Relaxed structures from a DFT study of vanadium (V, which isn't a vacancy) on La's site in La2O3 (P-3m1)

They can include metastable forms and reference structures, such as a clean host or a free molecule. Learned potentials proposed many of the starting structures, and made any amorphous part.

A periodic cell (La47O72V, charge +2), relaxed in r2SCAN:
120
Lattice="-11.8058 -6.8161 0 0 -13.6322 0 -7.8705 0 12.2532" pbc="T T T"
O -5.964 -17.055 0.019
O -7.931 -13.66 0.018
O -5.844 -10.262 0.021
O -9.833 -10.154 0.019
O -3.888 -6.86 0.021
O -1.948 -3.346 0.019
O -11.8 -13.829 0.104
O -3.768 -13.529 0.103
O -8.044 -6.724 0.102
La -3.925 -11.303 1.45
La -2.017 -7.999 1.442
La -7.886 -4.475 1.442
La -1.901 -1.155 1.441
La -9.793 -14.804 1.45
La -5.879 -14.755 1.514
La -11.802 -11.385 1.513
La -7.87 -11.36 1.487
La -9.891 -7.974 1.452
La -5.926 -7.94 1.513
La -3.934 -4.544 1.477
O -11.805 -16.477 2
O -1.469 -12.209 2
O -10.334 -5.391 1.999
O -9.83 -12.515 2.143
O -5.89 -12.48 2.144
O -7.889 -9.085 2.145
O -5.923 -5.66 2.126
O -1.972 -5.705 2.128
O -3.907 -2.264 2.128
O -7.829 -15.878 2.21
O -11.804 -9.134 2.21
O -3.976 -9.066 2.211
V -11.805 -18.175 2.312
O -13.674 -14.825 3.865
O -9.929 -14.823 3.88
O -7.87 -11.359 3.933
O -3.841 -11.412 3.878
O -13.772 -7.837 3.865
O -9.839 -7.843 3.88
O -7.969 -4.601 3.863
O -3.934 -4.543 3.916
O -5.882 -14.756 3.96
O -11.807 -11.381 3.958
O -5.921 -7.938 3.958
O -11.805 -18.174 4.051
La -7.876 -15.914 4.603
La -13.786 -12.521 4.562
La -9.827 -12.516 4.571
La -5.887 -12.473 4.573
La -11.809 -9.075 4.603
La -7.896 -9.085 4.572
La -3.922 -9.088 4.603
La -5.917 -5.653 4.56
La -3.905 -2.27 4.561
La -13.847 -19.352 4.813
La -11.804 -15.817 4.817
La -9.764 -5.722 4.815
O -15.669 -20.408 6.093
O -9.856 -17.061 6.096
O -13.745 -17.046 6.096
O -15.68 -13.655 6.057
O -11.805 -13.71 6.093
O -7.911 -13.667 6.07
O -13.783 -10.157 6.057
O -9.846 -10.172 6.073
O -5.852 -10.241 6.071
O -11.814 -6.787 6.097
O -7.935 -6.771 6.093
O -5.951 -3.449 6.058
La -15.738 -11.358 7.584
La -7.868 -11.36 7.62
La -11.792 -11.349 7.616
La -5.898 -7.966 7.616
La -5.914 -1.13 7.616
La -15.774 -18.17 7.666
La -13.779 -14.739 7.669
La -9.815 -14.741 7.667
La -13.791 -7.969 7.67
La -9.824 -7.983 7.666
La -7.842 -4.551 7.669
La -11.804 -4.544 7.688
O -15.73 -15.892 8.273
O -11.804 -15.908 8.283
O -13.778 -12.466 8.258
O -9.826 -12.469 8.27
O -5.929 -12.501 8.27
O -15.76 -9.105 8.258
O -11.819 -9.085 8.273
O -7.851 -9.11 8.269
O -13.77 -5.676 8.284
O -9.84 -5.678 8.283
O -5.872 -5.687 8.257
O -7.863 -2.286 8.271
O -17.732 -14.749 10.026
O -11.807 -11.388 10.026
O -17.68 -7.939 10.026
O -15.75 -18.212 10.057
O -13.711 -14.714 10.117
O -9.864 -14.741 10.057
O -15.74 -11.357 10.076
O -7.87 -11.36 10.112
O -13.847 -7.923 10.118
O -9.8 -7.942 10.056
O -7.855 -4.622 10.117
O -11.806 -4.543 10.125
La -15.741 -15.896 10.728
La -11.776 -15.89 10.735
La -17.676 -12.53 10.721
La -13.757 -12.448 10.722
La -15.786 -9.095 10.722
La -11.808 -9.091 10.728
La -13.798 -5.66 10.736
La -9.841 -5.71 10.735
La -7.864 -2.272 10.727
La -17.74 -19.316 10.782
La -9.826 -12.465 10.783
La -7.848 -9.112 10.781
O -17.428 -16.854 12.146
O -10.138 -10.075 12.146
O -7.847 -0.333 12.146

A periodic cell (La47O72V, atomic moments summing to 1.8 μB), relaxed in r2SCAN:
120
Lattice="-11.8058 -6.8161 0 0 -13.6322 0 -7.8705 0 12.2532" pbc="T T T"
O -5.93 -17.036 0.009
O -7.878 -13.651 0.001
O -9.848 -10.212 0.001
O -5.885 -10.225 0.001
O -3.927 -6.845 0.011
O -1.95 -3.394 0.009
O -11.816 -13.762 0.074
O -3.822 -13.58 0.074
O -7.975 -6.748 0.073
La -9.851 -14.84 1.503
La -5.892 -14.765 1.514
La -11.806 -11.374 1.514
La -7.871 -11.363 1.497
La -3.869 -11.338 1.502
La -1.961 -8.027 1.494
La -9.893 -7.908 1.502
La -5.913 -7.949 1.514
La -7.936 -4.515 1.494
La -3.935 -4.547 1.5
La -1.909 -1.096 1.494
O -11.801 -16.266 2.139
O -9.836 -12.532 2.146
O -5.875 -12.481 2.144
O -1.658 -12.315 2.14
O -7.9 -9.076 2.145
O -5.926 -5.666 2.147
O -1.97 -5.711 2.148
O -10.15 -5.507 2.139
O -3.908 -2.262 2.147
V -11.805 -18.179 2.171
O -7.857 -15.893 2.208
O -11.801 -9.108 2.207
O -3.953 -9.086 2.207
O -13.727 -14.798 3.929
O -9.883 -14.796 3.932
O -7.87 -11.362 3.929
O -3.891 -11.387 3.931
O -13.772 -7.9 3.929
O -9.838 -7.903 3.931
O -7.917 -4.572 3.929
O -3.935 -4.545 3.934
O -5.891 -14.762 3.951
O -11.804 -11.376 3.952
O -5.915 -7.948 3.951
O -11.805 -18.179 4.147
La -7.868 -15.907 4.624
La -13.776 -12.511 4.59
La -9.832 -12.51 4.592
La -5.894 -12.487 4.591
La -11.808 -9.091 4.624
La -7.883 -9.088 4.591
La -3.935 -9.087 4.623
La -5.912 -5.673 4.589
La -3.922 -2.269 4.59
La -13.787 -19.32 4.696
La -11.805 -15.892 4.697
La -9.825 -5.691 4.697
O -15.732 -20.438 6.125
O -13.8 -17.026 6.138
O -11.801 -13.649 6.125
O -7.883 -13.64 6.091
O -13.778 -10.209 6.085
O -9.837 -10.212 6.091
O -5.891 -10.235 6.091
O -11.808 -6.85 6.138
O -7.885 -6.816 6.125
O -3.917 -6.822 6.085
O -9.809 -3.396 6.138
O -5.916 -3.424 6.086
La -15.741 -11.362 7.615
La -11.797 -11.377 7.638
La -7.871 -11.363 7.641
La -5.921 -7.955 7.637
La -5.895 -1.123 7.638
La -15.754 -18.173 7.653
La -13.778 -14.765 7.653
La -9.829 -14.763 7.653
La -13.777 -7.96 7.654
La -9.836 -7.967 7.653
La -11.806 -4.547 7.652
La -7.864 -4.546 7.654
O -15.747 -15.891 8.284
O -11.808 -15.918 8.283
O -13.784 -12.487 8.281
O -9.82 -12.487 8.3
O -5.923 -12.489 8.301
O -15.746 -9.105 8.281
O -11.816 -9.103 8.284
O -7.869 -9.113 8.3
O -13.765 -5.678 8.283
O -9.847 -5.676 8.283
O -5.887 -5.679 8.28
O -7.855 -2.277 8.286
O -15.739 -18.205 10.056
O -17.742 -14.751 10.059
O -9.865 -14.761 10.057
O -13.723 -14.74 10.1
O -15.742 -11.362 10.086
O -11.808 -11.4 10.06
O -7.871 -11.363 10.125
O -17.677 -7.936 10.06
O -13.826 -7.925 10.1
O -9.818 -7.938 10.056
O -7.87 -4.606 10.1
O -11.808 -4.548 10.1
La -15.75 -15.903 10.741
La -11.785 -15.905 10.746
La -17.692 -12.515 10.742
La -13.768 -12.475 10.742
La -15.765 -9.096 10.742
La -11.805 -9.098 10.742
La -13.791 -5.664 10.747
La -9.848 -5.704 10.747
La -7.866 -2.27 10.743
La -17.725 -19.298 10.797
La -9.818 -12.494 10.796
La -7.878 -9.112 10.797
O -17.462 -16.912 12.149
O -10.074 -10.076 12.149
O -7.883 -0.279 12.149

A periodic cell (La47O72V, charge -2, atomic moments summing to 3.2 μB), relaxed in r2SCAN:
120
Lattice="-11.8058 -6.8161 0 0 -13.6322 0 -7.8705 0 12.2532" pbc="T T T"
O -9.8 -17.017 0.089
La -9.809 -14.787 1.53
La -5.854 -14.746 1.517
La -11.81 -11.386 1.516
La -7.868 -11.36 1.503
La -3.89 -11.332 1.509
La -9.873 -7.97 1.516
La -5.931 -7.95 1.515
La -1.997 -7.972 1.516
La -7.875 -4.516 1.535
La -3.935 -4.545 1.508
La -1.921 -1.105 1.517
V -10.963 -17.689 1.949
O -11.856 -15.82 2.12
O -9.794 -5.767 2.12
O -7.787 -15.864 2.191
O -2.096 -12.568 2.152
O -9.833 -12.49 2.181
O -5.887 -12.479 2.169
O -11.814 -9.129 2.22
O -7.886 -9.099 2.187
O -3.969 -9.067 2.213
O -5.894 -5.684 2.183
O -1.981 -5.683 2.185
O -3.906 -2.274 2.175
O -11.767 -18.149 3.875
O -13.786 -14.767 3.985
O -5.881 -14.76 3.983
O -9.817 -14.733 3.982
O -11.809 -11.378 3.98
O -7.858 -11.362 3.957
O -3.939 -11.332 3.985
O -13.756 -7.956 3.999
O -9.852 -7.966 3.989
O -5.927 -7.956 3.977
O -7.834 -4.558 3.988
O -3.935 -4.543 3.968
La -13.729 -19.273 4.508
La -11.791 -15.905 4.576
La -7.872 -15.912 4.615
La -13.774 -12.5 4.627
La -9.823 -12.483 4.627
La -5.893 -12.489 4.621
La -11.809 -9.103 4.646
La -7.884 -9.097 4.629
La -3.946 -9.077 4.642
La -9.846 -5.67 4.577
La -5.889 -5.693 4.632
La -3.924 -2.272 4.623
O -13.746 -17.035 6.119
O -9.848 -17.043 6.115
O -11.799 -13.622 6.15
O -7.868 -13.614 6.14
O -13.783 -10.241 6.118
O -9.82 -10.242 6.128
O -11.809 -6.764 6.116
O -3.942 -6.83 6.127
O -5.902 -3.426 6.134
O -3.974 -13.623 6.165
O -5.923 -10.233 6.156
O -7.867 -6.85 6.161
La -13.787 -14.79 7.627
La -9.858 -14.76 7.639
La -15.755 -11.371 7.633
La -11.809 -11.38 7.645
La -13.789 -7.932 7.606
La -9.825 -7.946 7.64
La -7.876 -4.555 7.62
La -11.823 -4.546 7.616
La -5.908 -1.127 7.641
La -15.775 -18.203 7.658
La -7.877 -11.369 7.68
La -5.937 -7.984 7.676
O -11.812 -9.086 8.24
O -15.758 -15.926 8.305
O -11.82 -15.906 8.289
O -13.788 -12.516 8.278
O -9.837 -12.493 8.327
O -5.93 -12.498 8.347
O -15.74 -9.099 8.263
O -7.891 -9.114 8.346
O -13.798 -5.667 8.3
O -9.849 -5.672 8.276
O -5.908 -5.71 8.291
O -7.885 -2.274 8.262
O -13.807 -7.934 10.031
O -7.87 -4.581 10.04
O -15.784 -18.196 10.134
O -17.742 -14.802 10.129
O -13.798 -14.786 10.069
O -9.878 -14.766 10.062
O -15.756 -11.375 10.061
O -11.831 -11.389 10.054
O -7.893 -11.375 10.147
O -17.693 -7.962 10.061
O -9.835 -7.931 10.059
O -11.825 -4.548 10.064
La -11.818 -15.909 10.737
La -17.729 -12.513 10.747
La -13.784 -12.511 10.735
La -15.741 -9.092 10.728
La -11.816 -9.09 10.713
La -13.793 -5.688 10.748
La -9.845 -5.675 10.733
La -7.886 -2.277 10.723
La -15.759 -15.921 10.764
La -9.848 -12.496 10.822
La -17.774 -19.344 10.859
La -7.928 -9.129 10.859
O -10.101 -10.073 12.099
O -7.868 -0.304 12.111
O -15.724 -13.624 12.245
O -11.843 -13.645 12.199
O -17.714 -10.275 12.249
O -13.826 -10.202 12.23
O -15.717 -6.878 12.24
O -11.846 -6.796 12.241
O -7.89 -6.774 12.236
O -9.845 -3.462 12.226
O -13.756 -3.401 12.251

A periodic cell (La47O72V, charge -4, atomic moments summing to 3.2 μB), relaxed in r2SCAN:
120
Lattice="-11.8058 -6.8161 0 0 -13.6322 0 -7.8705 0 12.2532" pbc="T T T"
O -7.907 -6.736 0.04
O -11.809 -13.764 0.053
La -9.866 -14.885 1.511
La -5.859 -14.762 1.496
La -11.809 -11.422 1.498
La -7.886 -11.356 1.495
La -3.882 -11.318 1.521
La -1.905 -8.111 1.529
La -5.939 -7.934 1.501
La -3.911 -4.562 1.488
La -7.902 -4.506 1.505
La -9.962 -7.787 1.563
La -1.856 -1.078 1.556
O -1.935 -12.428 2.015
O -9.829 -12.549 2.145
O -5.901 -12.483 2.135
O -11.773 -9.201 2.143
O -7.913 -9.077 2.122
O -1.966 -5.746 2.143
O -9.927 -5.462 2.084
O -3.908 -2.287 2.139
V -11.899 -18.364 2.238
O -11.731 -16.146 2.16
O -7.829 -15.873 2.171
O -3.986 -9.046 2.167
O -5.901 -5.67 2.156
O -13.738 -14.767 3.94
O -9.847 -14.785 3.948
O -5.873 -14.752 3.937
O -11.8 -11.393 3.945
O -7.878 -11.375 3.935
O -3.95 -11.392 3.944
O -5.927 -7.939 3.945
O -7.873 -4.561 3.944
O -3.927 -4.569 3.934
O -13.853 -7.983 3.972
O -9.754 -7.956 3.969
La -13.711 -19.319 4.578
La -11.812 -15.929 4.607
La -7.856 -15.913 4.623
La -13.761 -12.51 4.596
La -9.846 -12.519 4.596
La -5.891 -12.499 4.595
La -7.86 -9.101 4.593
La -3.918 -9.1 4.611
La -11.802 -9.032 4.582
La -9.906 -5.685 4.581
La -5.914 -5.68 4.601
La -3.947 -2.296 4.601
O -11.799 -18.148 5.23
O -11.797 -13.623 6.103
O -7.859 -13.633 6.131
O -9.821 -10.251 6.136
O -13.795 -10.248 6.127
O -5.908 -10.242 6.113
O -3.92 -6.815 6.099
O -5.895 -3.423 6.089
O -14.081 -16.844 6.227
O -11.807 -7.169 6.231
O -7.832 -6.854 6.157
O -9.506 -3.228 6.236
O -3.994 -0.022 6.165
La -15.747 -18.146 7.625
La -13.797 -14.797 7.627
La -15.72 -11.367 7.618
La -13.751 -7.975 7.619
La -9.862 -7.985 7.627
La -5.947 -7.945 7.645
La -11.802 -4.549 7.596
La -7.869 -4.527 7.624
La -9.783 -14.795 7.654
La -11.784 -11.399 7.652
La -7.879 -11.372 7.663
La -5.862 -1.101 7.671
O -11.788 -15.923 8.249
O -13.757 -5.676 8.236
O -9.854 -5.679 8.241
O -15.8 -15.866 8.341
O -13.769 -12.5 8.285
O -9.816 -12.504 8.332
O -5.925 -12.475 8.338
O -11.818 -9.164 8.349
O -15.742 -9.116 8.295
O -7.873 -9.131 8.324
O -5.874 -5.669 8.276
O -7.792 -2.26 8.373
O -9.825 -7.935 10.044
O -15.721 -18.194 10.052
O -13.721 -14.766 10.06
O -9.843 -14.78 10.088
O -17.766 -14.735 10.058
O -15.721 -11.367 10.058
O -11.794 -11.424 10.094
O -7.88 -11.375 10.145
O -17.641 -7.918 10.097
O -13.821 -7.923 10.072
O -7.881 -4.62 10.076
O -11.802 -4.545 10.115
La -15.753 -15.886 10.738
La -17.685 -12.499 10.732
La -13.759 -12.511 10.744
La -13.774 -5.667 10.729
La -9.859 -5.704 10.737
La -17.712 -19.279 10.828
La -11.785 -15.904 10.751
La -9.814 -12.507 10.848
La -15.747 -9.105 10.755
La -11.809 -9.097 10.75
La -7.876 -9.117 10.808
La -7.834 -2.292 10.773
O -17.463 -16.874 12.079
O -10.07 -10.053 12.115
O -7.845 -0.278 12.118
O -13.746 -17.022 12.238
O -15.706 -13.616 12.19
O -11.803 -13.647 12.238
O -17.695 -10.326 12.165
O -13.814 -10.206 12.223
O -11.841 -6.808 12.204
O -9.819 -3.479 12.234

A periodic cell (La47O72V, charge -3, atomic moments summing to 3.7 μB), relaxed in r2SCAN:
120
Lattice="-11.8058 -6.8161 0 0 -13.6322 0 -7.8705 0 12.2532" pbc="T T T"
O -11.833 -13.744 0.046
O -3.847 -13.582 0.035
O -7.889 -6.789 0.009
La -9.908 -14.926 1.528
La -5.86 -14.752 1.491
La -11.804 -11.404 1.49
La -7.875 -11.377 1.477
La -3.848 -11.327 1.501
La -1.967 -8.031 1.5
La -9.905 -7.901 1.522
La -5.932 -7.928 1.49
La -7.93 -4.499 1.515
La -3.924 -4.528 1.483
La -1.867 -1.02 1.519
O -9.829 -12.556 2.121
O -5.876 -12.471 2.135
O -7.894 -9.096 2.133
O -5.908 -5.658 2.142
O -1.972 -5.708 2.147
O -9.891 -5.64 2.108
O -3.885 -2.246 2.135
V -11.669 -18.258 2.22
O -11.9 -16.116 2.154
O -7.818 -15.854 2.161
O -1.829 -12.321 2.151
O -11.808 -9.159 2.163
O -3.981 -9.065 2.176
O -13.761 -14.769 3.941
O -9.868 -14.767 3.938
O -5.87 -14.748 3.933
O -11.798 -11.4 3.932
O -7.866 -11.37 3.922
O -3.92 -11.36 3.941
O -9.81 -7.959 3.948
O -13.79 -7.929 3.933
O -5.94 -7.932 3.934
O -7.849 -4.564 3.944
O -3.926 -4.535 3.923
La -13.757 -19.312 4.604
La -11.801 -15.917 4.61
La -7.872 -15.911 4.605
La -13.776 -12.502 4.593
La -9.834 -12.513 4.579
La -5.88 -12.49 4.584
La -11.805 -9.083 4.605
La -7.877 -9.091 4.588
La -3.946 -9.073 4.622
La -9.833 -5.682 4.611
La -5.893 -5.67 4.594
La -3.923 -2.267 4.588
O -11.807 -18.174 5.13
O -11.788 -13.622 6.109
O -7.857 -13.628 6.106
O -3.946 -13.625 6.102
O -13.779 -10.226 6.082
O -9.83 -10.247 6.105
O -5.915 -10.222 6.105
O -7.862 -6.829 6.12
O -3.939 -6.8 6.078
O -5.884 -3.409 6.094
O -14.061 -16.855 6.214
O -11.815 -7.158 6.216
O -9.531 -3.244 6.222
La -15.744 -18.128 7.636
La -13.794 -14.79 7.621
La -9.789 -14.784 7.631
La -15.739 -11.352 7.603
La -11.789 -11.407 7.639
La -13.741 -7.963 7.618
La -9.87 -7.979 7.62
La -11.804 -4.543 7.559
La -7.869 -4.513 7.625
La -7.865 -11.365 7.651
La -5.953 -7.938 7.651
La -5.871 -1.104 7.65
O -11.794 -15.927 8.229
O -13.758 -5.659 8.229
O -9.859 -5.671 8.227
O -15.798 -15.852 8.343
O -13.788 -12.492 8.263
O -9.806 -12.491 8.312
O -5.912 -12.476 8.315
O -11.815 -9.163 8.33
O -15.738 -9.096 8.271
O -7.88 -9.118 8.309
O -5.884 -5.669 8.275
O -7.797 -2.25 8.349
O -15.741 -11.354 10.046
O -9.835 -7.932 10.04
O -15.727 -18.184 10.064
O -13.709 -14.753 10.067
O -9.856 -14.771 10.053
O -17.772 -14.732 10.071
O -11.803 -11.43 10.057
O -7.863 -11.364 10.125
O -17.649 -7.915 10.082
O -13.808 -7.911 10.055
O -7.876 -4.605 10.076
O -11.806 -4.543 10.089
La -11.775 -15.915 10.73
La -17.689 -12.494 10.738
La -13.781 -12.487 10.725
La -15.733 -9.088 10.735
La -11.817 -9.109 10.738
La -13.777 -5.662 10.728
La -9.858 -5.694 10.719
La -17.717 -19.288 10.82
La -15.751 -15.875 10.752
La -9.811 -12.493 10.806
La -7.896 -9.112 10.803
La -7.853 -2.271 10.753
O -17.472 -16.875 12.113
O -10.105 -10.083 12.093
O -7.868 -0.285 12.117
O -13.737 -17.012 12.24
O -15.684 -13.599 12.174
O -17.703 -10.274 12.211
O -13.805 -10.204 12.197
O -11.833 -6.803 12.226
O -9.831 -3.453 12.213

A periodic cell (La47O72V, charge -1, atomic moments summing to 2.6 μB), relaxed in r2SCAN:
120
Lattice="-11.8058 -6.8161 0 0 -13.6322 0 -7.8705 0 12.2532" pbc="T T T"
O -3.944 -6.806 0.005
O -5.887 -3.404 0.006
O -1.972 -3.424 0.005
O -11.82 -13.755 0.094
O -3.824 -13.585 0.093
O -7.97 -6.747 0.095
V -11.803 -18.177 1.543
La -9.877 -14.858 1.524
La -5.877 -14.764 1.516
La -11.811 -11.385 1.516
La -7.871 -11.362 1.513
La -3.838 -11.353 1.524
La -1.937 -8.036 1.52
La -9.893 -7.876 1.525
La -5.92 -7.936 1.514
La -7.957 -4.53 1.519
La -3.935 -4.545 1.518
La -1.909 -1.068 1.52
O -11.807 -16.229 2.203
O -7.851 -15.891 2.179
O -9.835 -12.533 2.154
O -5.874 -12.478 2.153
O -1.685 -12.335 2.202
O -11.802 -9.113 2.181
O -7.901 -9.075 2.155
O -3.957 -9.081 2.18
O -5.931 -5.66 2.165
O -1.971 -5.716 2.167
O -10.116 -5.519 2.203
O -3.9 -2.259 2.167
O -13.744 -14.789 3.934
O -9.869 -14.79 3.934
O -5.877 -14.754 3.949
O -11.804 -11.392 3.949
O -7.87 -11.361 3.949
O -3.905 -11.377 3.935
O -13.771 -7.916 3.934
O -9.84 -7.918 3.936
O -5.93 -7.938 3.947
O -7.903 -4.561 3.932
O -3.935 -4.544 3.954
La -13.783 -19.319 4.648
La -7.859 -15.9 4.631
La -13.778 -12.512 4.611
La -9.834 -12.513 4.603
La -5.891 -12.489 4.603
La -11.808 -9.102 4.635
La -7.883 -9.082 4.605
La -3.946 -9.081 4.633
La -5.913 -5.671 4.608
La -3.92 -2.268 4.611
La -11.808 -15.894 4.65
La -9.827 -5.686 4.65
O -11.806 -18.177 4.884
O -11.803 -13.64 6.114
O -7.864 -13.645 6.105
O -3.93 -13.627 6.116
O -13.77 -10.219 6.103
O -9.851 -10.223 6.105
O -5.895 -10.216 6.106
O -7.877 -6.815 6.115
O -3.933 -6.823 6.103
O -5.912 -3.41 6.103
O -14.013 -16.9 6.222
O -11.812 -7.093 6.222
O -9.594 -3.276 6.221
La -15.742 -11.361 7.633
La -7.871 -11.361 7.646
La -11.806 -4.545 7.559
La -15.744 -18.138 7.657
La -13.797 -14.79 7.654
La -9.798 -14.787 7.654
La -11.799 -11.397 7.666
La -13.746 -7.964 7.658
La -9.871 -7.974 7.655
La -5.938 -7.943 7.667
La -7.875 -4.517 7.658
La -5.875 -1.111 7.665
O -11.799 -15.934 8.252
O -13.789 -12.493 8.301
O -9.822 -12.495 8.306
O -5.915 -12.483 8.307
O -15.74 -9.105 8.305
O -7.878 -9.106 8.306
O -13.749 -5.662 8.255
O -9.867 -5.669 8.254
O -5.89 -5.673 8.306
O -15.787 -15.865 8.365
O -11.818 -9.149 8.364
O -7.81 -2.255 8.366
O -15.733 -18.185 10.088
O -13.729 -14.763 10.116
O -9.846 -14.773 10.085
O -17.756 -14.749 10.105
O -15.743 -11.361 10.098
O -11.803 -11.414 10.104
O -7.872 -11.361 10.086
O -17.667 -7.923 10.104
O -13.806 -7.919 10.118
O -9.837 -7.942 10.085
O -7.883 -4.59 10.118
O -11.806 -4.545 10.086
La -11.779 -15.923 10.737
La -13.771 -5.65 10.742
La -9.865 -5.694 10.739
La -17.731 -19.282 10.8
La -15.756 -15.893 10.778
La -17.701 -12.503 10.765
La -13.777 -12.492 10.755
La -9.801 -12.496 10.8
La -15.749 -9.093 10.761
La -11.811 -9.108 10.777
La -7.889 -9.123 10.8
La -7.852 -2.268 10.778
O -17.563 -16.956 12.202
O -15.735 -13.64 12.248
O -17.715 -10.228 12.249
O -13.774 -10.219 12.247
O -9.987 -10.14 12.199
O -7.869 -0.171 12.2

A periodic cell (La47O72V, charge +1, atomic moments summing to 0.9 μB), relaxed in r2SCAN:
120
Lattice="-11.8058 -6.8161 0 0 -13.6322 0 -7.8705 0 12.2532" pbc="T T T"
O -7.908 -13.664 0.012
O -9.845 -10.188 -0.001
O -5.85 -10.249 0.021
O -3.899 -6.855 0.016
O -1.952 -3.369 0.017
O -11.805 -13.805 0.088
O -3.784 -13.553 0.093
O -8.01 -6.739 0.074
La -9.81 -14.819 1.47
La -5.887 -14.767 1.506
La -11.804 -11.38 1.509
La -7.871 -11.356 1.492
La -3.91 -11.317 1.462
La -1.983 -8.012 1.461
La -9.902 -7.918 1.482
La -5.917 -7.947 1.509
La -3.939 -4.553 1.488
La -7.938 -4.512 1.477
La -1.913 -1.143 1.46
O -11.763 -16.382 2.097
O -9.832 -12.525 2.14
O -5.883 -12.484 2.136
O -1.537 -12.276 2.087
O -7.9 -9.072 2.138
O -5.931 -5.667 2.135
O -1.97 -5.71 2.136
O -10.221 -5.458 2.125
O -3.913 -2.272 2.137
V -11.836 -18.167 2.241
O -7.843 -15.895 2.203
O -11.802 -9.122 2.205
O -3.958 -9.077 2.204
O -13.693 -14.817 3.888
O -9.898 -14.804 3.903
O -5.885 -14.762 3.947
O -7.867 -11.36 3.925
O -3.86 -11.408 3.888
O -13.775 -7.876 3.892
O -9.838 -7.889 3.913
O -5.912 -7.948 3.948
O -7.928 -4.58 3.91
O -3.933 -4.552 3.921
O -11.804 -11.383 3.95
O -11.819 -18.177 4.083
La -7.867 -15.908 4.61
La -13.779 -12.522 4.574
La -9.826 -12.513 4.583
La -5.889 -12.484 4.577
La -11.811 -9.09 4.611
La -7.882 -9.087 4.583
La -3.923 -9.095 4.607
La -5.91 -5.669 4.577
La -3.915 -2.277 4.576
La -9.802 -5.703 4.721
La -13.815 -19.345 4.758
La -11.795 -15.86 4.751
O -15.693 -20.422 6.102
O -13.776 -17.04 6.117
O -9.845 -17.047 6.11
O -15.694 -13.654 6.066
O -11.805 -13.691 6.106
O -7.889 -13.649 6.079
O -13.78 -10.189 6.069
O -9.841 -10.205 6.082
O -5.864 -10.245 6.072
O -11.816 -6.817 6.113
O -7.904 -6.801 6.107
O -5.921 -3.43 6.069
La -15.735 -11.358 7.596
La -11.79 -11.368 7.625
La -7.87 -11.366 7.628
La -9.825 -7.973 7.648
La -5.907 -7.96 7.622
La -5.905 -1.128 7.623
La -15.759 -18.173 7.655
La -13.777 -14.759 7.66
La -9.826 -14.761 7.655
La -13.78 -7.967 7.664
La -11.806 -4.553 7.671
La -7.855 -4.556 7.651
O -15.739 -15.893 8.278
O -11.808 -15.92 8.283
O -13.778 -12.479 8.268
O -9.824 -12.488 8.281
O -5.923 -12.496 8.279
O -15.751 -9.104 8.27
O -11.812 -9.098 8.274
O -7.856 -9.113 8.275
O -13.767 -5.684 8.285
O -9.842 -5.681 8.282
O -5.877 -5.682 8.263
O -7.859 -2.288 8.268
O -15.74 -18.21 10.049
O -9.865 -14.761 10.05
O -17.734 -14.75 10.038
O -11.804 -11.395 10.044
O -17.682 -7.94 10.037
O -9.807 -7.942 10.048
O -13.713 -14.726 10.108
O -15.736 -11.36 10.084
O -7.872 -11.364 10.114
O -13.834 -7.931 10.113
O -11.804 -4.554 10.112
O -7.862 -4.62 10.102
La -15.74 -15.904 10.735
La -11.785 -15.908 10.74
La -17.682 -12.521 10.725
La -13.761 -12.463 10.726
La -15.783 -9.094 10.732
La -11.802 -9.094 10.731
La -13.796 -5.665 10.745
La -9.842 -5.711 10.739
La -7.862 -2.278 10.732
La -17.729 -19.305 10.78
La -9.818 -12.493 10.78
La -7.861 -9.113 10.777
O -17.442 -16.898 12.138
O -7.879 -0.309 12.143
O -10.091 -10.07 12.156
O -13.805 -17.049 12.251

A periodic cell (La23O36V, charge -2, atomic moments summing to 3.2 μB), relaxed in r2SCAN:
60
Lattice="7.8705 0 -6.1266 -3.9353 6.8161 -6.1266 3.9353 6.8161 6.1266" pbc="T T T"
O 1.894 5.715 -8.325
O 5.978 5.714 -8.304
O 3.909 9.117 -7.85
La 3.945 4.582 -7.656
La 1.918 7.931 -7.605
La 5.937 7.928 -7.611
O 5.637 3.539 -6.28
O 3.899 6.67 -6.091
O 7.86 6.707 -6.081
O -0.039 6.828 -6.127
O 6.045 10.265 -6.113
La 3.953 9.12 -4.715
La 3.986 2.29 -4.595
La 5.899 5.583 -4.61
La 1.948 5.691 -4.612
La -2 5.765 -4.584
La 7.869 9.085 -4.628
La -0.037 9.17 -4.612
La 6.018 12.629 -4.595
O 5.879 7.932 -4.054
O 3.972 11.391 -4.065
O -1.978 8.04 -4.02
O 1.977 8.001 -4.049
O 7.907 11.327 -3.956
O 5.996 1.335 -3.929
O 7.794 4.329 -3.911
O -0.022 4.533 -3.945
O 3.896 4.542 -3.909
V 7.995 2.079 -3.786
O 3.935 9.115 -2.287
O 1.929 5.737 -2.206
O 5.941 5.729 -2.172
O 9.765 5.71 -2.166
O 0.021 9.048 -2.171
O 7.848 9.068 -2.233
O 1.999 12.524 -2.199
O -0.009 2.268 -2.128
O 3.923 2.254 -2.146
La 5.886 7.997 -1.556
La 1.944 1.15 -1.451
La 0.011 4.524 -1.465
La 3.915 4.571 -1.487
La 7.862 4.601 -1.467
La 2.006 7.974 -1.549
La 9.823 7.998 -1.473
La -0.021 11.381 -1.494
La 3.919 11.36 -1.547
O 2.155 3.602 -0.119
O 3.982 6.92 -0.087
O 2.012 10.174 -0.054
O 5.826 10.237 -0.056
O 0.002 13.405 -0.133
O 7.931 6.928 0.032
O 5.786 3.543 0.055
La 5.906 5.72 1.521
La 3.921 9.092 1.525
La 1.854 5.574 1.56
O 3.925 4.621 2.204
O 1.972 7.922 2.165
O 5.899 7.995 2.194
